Computed properties of Pb3ZrHf2O9 (Pm)

This crystal was built from Pb3ZrTi2O9 (Pm; itself made from PbTiO3 by substitution) by replacing Ti by Hf.

How was it computed?
We optimised the atoms and lattice with plane-wave PBE in VASP, keeping the symmetry. We then ran the hybrid HSE06 (VASP) on the result. For comparison we relaxed it with the machine-learned potential MACE-MPA-0.

Computing times, on virtual CPUs of a shared server
Method | k-points | One run
PBE (VASP) | 6×9×4 | 3.6 min on 8 CPUs
TPSS (VASP) | 6×9×4 | 4.3 min on 8 CPUs
HSE06 (VASP) | 3×5×2 | 13 min on 16 CPUs
MACE-MPA-0 | n/a | under 1 s on 1 CPU
One run is the wall time to compute the 15-atom cell from scratch, at fixed geometry with those k-points, plus any analysis of its bands, orbitals and charges, which differs between methods.

The HSE06 k-mesh misses a band edge, which was reached by a step of 0.51 eV along the PBE bands. Spin-orbit coupling is left out of the properties listed below, though the crystal holds Pb.

What does the calculation predict?
Band gap (eV): PBE gives 2.65, HSE06 gives 3.70
Formation energy (eV/atom): PBE gives −2.557, MACE-MPA-0 gives −2.684
Volume per atom (Å³): PBE gives 14.70, MACE-MPA-0 gives 14.83
Harmonic-mean electron mass (m_e): PBE gives 0.345

In PBE the gap is indirect; the valence edge is mainly O p and Pb s; the conduction edge is mainly Pb p.

What is known of its stability?
At 0 K, MACE-MPA-0 finds it unstable, with imaginary vibration at the zone centre (down to 40i cm⁻¹).

Where are the atoms?
The crystal is monoclinic (Pm). Its primitive cell in fractional coordinates:
a, b, c = 5.906, 4.148, 9.471 Å; α, β, γ = 90°, 108.11°, 90°
O 0.351 0.5 0.1699
O 0.1912 0 0.325
O 0.5257 0.5 0.4931
O 0.0089 0.5 0.5015
O 0.8202 0 0.6586
O 0.1956 0.5 0.8422
O 0.6625 0.5 0.8261
O 0.537 0 0.9938
O 0.8712 0.5 0.1611
Hf 0.1862 0.5 0.3512
Hf 0.5258 0.5 0.0191
Zr 0.8756 0.5 0.6862
Pb 0.0368 0 0.0555
Pb 0.6755 0 0.3855
Pb 0.4173 0 0.7214